Crystal record: NbSn2S6 (P-3m1)

NbSn2S6 was derived from VSn2S6 (P-3m1; itself made from SnS2 by substitution) by replacing V by Nb.

The geometry is from PBE+D3(BJ) (GPAW, 550 eV cutoff) under symmetry constraints.

Computing times, on virtual CPUs of a shared server
Method | k-points | One run
PBE+D3(BJ) (GPAW) | 11×11×2 | 2 min on 4 CPUs
r2SCAN (VASP) | 11×11×2 | not given
One run is the wall time to compute the 9-atom cell from scratch, at fixed geometry with those k-points, plus any analysis of its bands, orbitals and charges, which differs between methods.

The density of states is a broadened average over interpolated bands, and can be 20% or more from the value at the Fermi level itself. The formation energy's elemental references include the S8 molecule.

Formation energy (eV/atom): PBE+D3(BJ) gives −0.714
Volume per atom (Å³): PBE+D3(BJ) gives 21.00
Density of states at E_F (states/eV per atom): PBE+D3(BJ) gives 0.27

It has no band gap in PBE+D3(BJ), and the states at the Fermi level are mainly Nb d.

Trigonal, P-3m1 (No. 164), with a = 3.555 Å, c = 17.270 Å
S 2d (2/3, 1/3, 0.2407), 2d (1/3, 2/3, 0.0839), 2d (1/3, 2/3, 0.4162)
Nb 1a (0, 0, 0)
Sn 2c (0, 0, 0.3285)